Relaxed structures: Y6Co2Zn

In Y6Co2Zn, one Co atom in 8 (9-fold site) was replaced by Mn or Fe. All runs used one cell of 36 atoms, in which the atoms and the lattice relaxed.

Y6Co2Zn (Immm), relaxed in r2SCAN:
{"group": "Immm", "cell": {"a": 9.277, "b": 9.631, "c": 9.809}, "sites": [["Co", "4g", 0, 0.1616, 0], ["Co", "4i", 0, 0, 0.3885], ["Y", "8l", 0, 0.3054, 0.2369], ["Y", "8m", 0.1864, 0, 0.1734], ["Y", "8n", 0.2197, 0.1788, 0.5], ["Zn", "2b", 0, 0.5, 0.5], ["Zn", "2d", 0, 0.5, 0]]}

Y6Co2Zn (Immm), relaxed in PBEsol:
{"group": "Immm", "cell": {"a": 9.159, "b": 9.411, "c": 9.718}, "sites": [["Co", "4g", 0, 0.1645, 0], ["Co", "4i", 0, 0, 0.3864], ["Y", "8l", 0, 0.3052, 0.2385], ["Y", "8m", 0.1872, 0, 0.174], ["Y", "8n", 0.2208, 0.1794, 0.5], ["Zn", "2b", 0, 0.5, 0.5], ["Zn", "2d", 0, 0.5, 0]]}

Y6Co2Zn (Immm), relaxed in HSE06:
{"group": "Immm", "cell": {"a": 9.219, "b": 9.707, "c": 9.842}, "sites": [["Co", "4g", 0, 0.1591, 0], ["Co", "4i", 0, 0, 0.3886], ["Y", "8l", 0, 0.3059, 0.2337], ["Y", "8m", 0.1847, 0, 0.176], ["Y", "8n", 0.2162, 0.18, 0.5], ["Zn", "2b", 0, 0.5, 0.5], ["Zn", "2d", 0, 0.5, 0]]}

Y6Co2Zn (Immm), relaxed in HSE12s:
{"group": "Immm", "cell": {"a": 9.227, "b": 9.767, "c": 9.894}, "sites": [["Co", "4g", 0, 0.1615, 0], ["Co", "4i", 0, 0, 0.3897], ["Y", "8l", 0, 0.3098, 0.2377], ["Y", "8m", 0.1822, 0, 0.1757], ["Y", "8n", 0.2159, 0.1785, 0.5], ["Zn", "2b", 0, 0.5, 0.5], ["Zn", "2d", 0, 0.5, 0]]}

Mn substituting for Co (9-fold site) in Y6Co2Zn (Immm), 1 in 8, spin-polarized, relaxed in r2SCAN (doubtful):
36
Lattice="-9.3194 0 0 0 -9.6757 0 0 0 9.9804" pbc="T T T"
Y -6.739 -6.546 -0.001
Y -2.581 -6.546 -0.001
Y -6.739 -3.13 -0.001
Y -2.581 -3.13 -0.001
Zn -4.66 0 0.021
Co -4.66 -4.838 1.131
Y -7.527 0 1.576
Y -1.793 0 1.576
Y 0 -6.676 2.391
Y 0 -3 2.391
Y -4.66 -7.808 2.593
Y -4.66 -1.868 2.593
Y -6.395 -4.838 3.31
Y -2.924 -4.838 3.31
Mn 0 0 3.855
Y -7.204 -7.931 5.023
Y -2.116 -7.931 5.023
Co -4.66 -6.466 5.015
Zn 0 -4.838 4.981
Co -4.66 -3.21 5.015
Y -7.204 -1.745 5.023
Y -2.116 -1.745 5.023
Zn -4.66 0 5.035
Co 0 0 6.07
Y -6.376 -4.838 6.751
Y -2.943 -4.838 6.751
Y -4.66 -7.821 7.444
Y -4.66 -1.854 7.444
Y 0 -6.661 7.551
Y 0 -3.015 7.551
Y -7.601 0 8.217
Y -1.719 0 8.217
Co -4.66 -4.838 8.927
Co 0 -8.089 9.954
Zn 0 -4.838 9.956
Co 0 -1.586 9.954

Mn substituting for Co (9-fold site) in Y6Co2Zn (Immm), 1 in 8, spin-polarized, relaxed in PBEsol:
36
Lattice="-9.2056 0 0 0 -9.4206 0 0 0 9.7162" pbc="T T T"
Zn -4.603 0 0.004
Co -4.603 -4.71 1.11
Y -7.439 0 1.66
Y -1.767 0 1.66
Y 0 -6.552 2.312
Y 0 -2.868 2.312
Y -4.603 -7.571 2.533
Y -4.603 -1.849 2.533
Y -6.323 -4.71 3.163
Y -2.883 -4.71 3.163
Mn 0 0 3.799
Y -7.138 -7.715 4.871
Y -2.068 -7.715 4.871
Co -4.603 -6.252 4.857
Zn 0 -4.71 4.859
Co -4.603 -3.168 4.857
Y -7.138 -1.705 4.871
Y -2.068 -1.705 4.871
Zn -4.603 0 4.864
Co 0 0 5.952
Y -6.32 -4.71 6.558
Y -2.886 -4.71 6.558
Y -4.603 -7.584 7.184
Y -4.603 -1.836 7.184
Y 0 -6.548 7.398
Y 0 -2.873 7.398
Y -7.469 0 8.026
Y -1.737 0 8.026
Co -4.603 -4.71 8.623
Co 0 -7.914 9.712
Y -6.641 -6.398 9.706
Y -2.564 -6.398 9.706
Zn 0 -4.71 9.713
Y -6.641 -3.023 9.706
Y -2.564 -3.023 9.706
Co 0 -1.507 9.712

Mn substituting for Co (9-fold site) in Y6Co2Zn (Immm), 1 in 8, spin-polarized, relaxed in HSE12s (doubtful):
36
Lattice="-9.6848 0 0 0 -9.9982 0 0 0 10.0928" pbc="T T T"
Co 0 -8.416 0.043
Zn 0 -4.999 0.041
Co 0 -1.582 0.043
Zn -4.842 0 0.04
Co -4.842 -4.999 1.237
Y -7.577 0 1.552
Y -2.108 0 1.552
Y 0 -6.852 2.519
Y 0 -3.147 2.519
Y -4.842 -8.107 2.607
Y -4.842 -1.892 2.607
Y -6.752 -4.999 3.326
Y -2.933 -4.999 3.326
Mn 0 0 3.65
Y -7.466 -8.229 5.081
Y -2.218 -8.229 5.081
Co -4.842 -6.619 5.101
Zn 0 -4.999 5.067
Co -4.842 -3.379 5.101
Y -7.466 -1.769 5.081
Y -2.218 -1.769 5.081
Zn -4.842 0 5.135
Co 0 0 6.126
Y -6.757 -4.999 6.785
Y -2.928 -4.999 6.785
Y -4.842 -8.164 7.631
Y 0 -6.856 7.619
Y 0 -3.142 7.619
Y -4.842 -1.834 7.631
Y -7.827 0 8.247
Y -1.858 0 8.247
Co -4.842 -4.999 8.865
Y -7.027 -6.751 10.082
Y -2.657 -6.751 10.082
Y -7.027 -3.247 10.082
Y -2.657 -3.247 10.082

Fe substituting for Co (9-fold site) in Y6Co2Zn (Immm), 1 in 8, spin-polarized, relaxed in r2SCAN (doubtful):
36
Lattice="-9.3326 0 0 0 -9.6542 0 0 0 9.9358" pbc="T T T"
Zn -4.666 0 0.008
Co -4.666 -4.827 1.102
Y -7.581 0 1.67
Y -1.752 0 1.67
Y 0 -6.671 2.403
Y 0 -2.983 2.403
Y -4.666 -7.795 2.559
Y -4.666 -1.859 2.559
Y -6.405 -4.827 3.268
Y -2.928 -4.827 3.268
Fe 0 0 3.869
Y -7.227 -7.926 4.985
Y -2.105 -7.926 4.985
Co -4.666 -6.447 4.972
Zn 0 -4.827 4.963
Co -4.666 -3.207 4.972
Y -7.227 -1.728 4.985
Y -2.105 -1.728 4.985
Zn -4.666 0 4.978
Co 0 0 6.022
Y -6.396 -4.827 6.693
Y -2.937 -4.827 6.693
Y -4.666 -7.8 7.389
Y -4.666 -1.854 7.389
Y 0 -6.656 7.523
Y 0 -2.998 7.523
Y -7.604 0 8.222
Y -1.728 0 8.222
Co -4.666 -4.827 8.862
Co 0 -8.072 9.926
Y -6.748 -6.538 9.931
Y -2.584 -6.538 9.931
Zn 0 -4.827 9.934
Y -6.748 -3.116 9.931
Y -2.584 -3.116 9.931
Co 0 -1.583 9.926

Fe substituting for Co (9-fold site) in Y6Co2Zn (Immm), 1 in 8, spin-polarized, relaxed in PBEsol:
36
Lattice="-9.1724 0 0 0 -9.4233 0 0 0 9.6987" pbc="T T T"
Zn 0 -4.712 0
Co -4.586 -4.712 1.096
Y -7.448 0 1.705
Y -1.724 0 1.705
Y 0 -6.558 2.315
Y 0 -2.866 2.315
Y -4.586 -7.581 2.529
Y -4.586 -1.842 2.529
Y -6.301 -4.712 3.155
Y -2.872 -4.712 3.155
Fe 0 0 3.805
Y -7.146 -7.731 4.843
Y -2.027 -7.731 4.843
Co -4.586 -6.257 4.843
Zn 0 -4.712 4.848
Co -4.586 -3.167 4.843
Y -7.146 -1.693 4.843
Y -2.027 -1.693 4.843
Zn -4.586 0 4.843
Co 0 0 5.967
Y -6.305 -4.712 6.533
Y -2.868 -4.712 6.533
Y -4.586 -7.582 7.156
Y -4.586 -1.841 7.156
Y 0 -6.557 7.388
Y 0 -2.866 7.388
Y -7.441 0 8.02
Y -1.732 0 8.02
Co -4.586 -4.712 8.588
Co 0 -7.896 9.696
Y -6.613 -6.401 9.694
Y -2.56 -6.401 9.694
Y -6.613 -3.023 9.694
Y -2.56 -3.023 9.694
Co 0 -1.527 9.696
Zn -4.586 0 9.695

Fe substituting for Co (9-fold site) in Y6Co2Zn (Immm), 1 in 8, spin-polarized, relaxed in HSE06 (doubtful):
36
Lattice="-9.3839 0 0 0 -9.917 0 0 0 10.0669" pbc="T T T"
Y -6.763 -6.704 0.001
Y -2.62 -6.704 0.001
Y -6.763 -3.213 0.001
Y -2.62 -3.213 0.001
Zn -4.692 0 0.003
Co -4.692 -4.959 1.241
Y -7.599 0 1.669
Y -1.785 0 1.669
Y 0 -6.805 2.469
Y 0 -3.112 2.469
Y -4.692 -8.064 2.576
Y -4.692 -1.853 2.576
Y -6.49 -4.959 3.38
Y -2.894 -4.959 3.38
Fe 0 0 3.872
Y -7.278 -8.17 5.047
Y -2.106 -8.17 5.047
Co -4.692 -6.686 5.037
Zn 0 -4.959 5.028
Co -4.692 -3.231 5.037
Y -7.278 -1.747 5.047
Y -2.106 -1.747 5.047
Zn -4.692 0 5.064
Co 0 0 6.103
Y -6.463 -4.959 6.775
Y -2.921 -4.959 6.775
Y -4.692 -8.071 7.53
Y -4.692 -1.846 7.53
Y 0 -6.805 7.59
Y 0 -3.112 7.59
Y -7.615 0 8.278
Y -1.769 0 8.278
Co -4.692 -4.959 8.907
Co 0 -8.183 10.034
Co 0 -1.734 10.034
Zn 0 -4.959 10.055

Fe substituting for Co (9-fold site) in Y6Co2Zn (Immm), 1 in 8, spin-polarized, relaxed in HSE12s (doubtful):
36
Lattice="-9.6556 0 0 0 -10.0011 0 0 0 10.0663" pbc="T T T"
Zn 0 -5.001 0.007
Zn -4.828 0 0.017
Co -4.828 -5.001 1.252
Y -7.698 0 1.666
Y -1.957 0 1.666
Y 0 -6.879 2.496
Y 0 -3.122 2.496
Y -4.828 -8.143 2.551
Y -4.828 -1.858 2.551
Y -6.75 -5.001 3.323
Y -2.905 -5.001 3.323
Fe 0 0 3.823
Co -4.828 -6.622 5.044
Zn 0 -5.001 5.023
Co -4.828 -3.379 5.044
Y -7.461 -8.244 5.052
Y -2.195 -8.244 5.052
Y -7.461 -1.758 5.052
Y -2.195 -1.758 5.052
Zn -4.828 0 5.083
Co 0 0 6.205
Y -6.727 -5.001 6.77
Y -2.929 -5.001 6.77
Y -4.828 -8.153 7.563
Y 0 -6.854 7.561
Y 0 -3.147 7.561
Y -4.828 -1.848 7.563
Y -7.752 0 8.288
Y -1.903 0 8.288
Co -4.828 -5.001 8.852
Co 0 -8.392 10.044
Co 0 -1.609 10.044
Y -6.991 -6.754 10.061
Y -2.665 -6.754 10.061
Y -6.991 -3.247 10.061
Y -2.665 -3.247 10.061
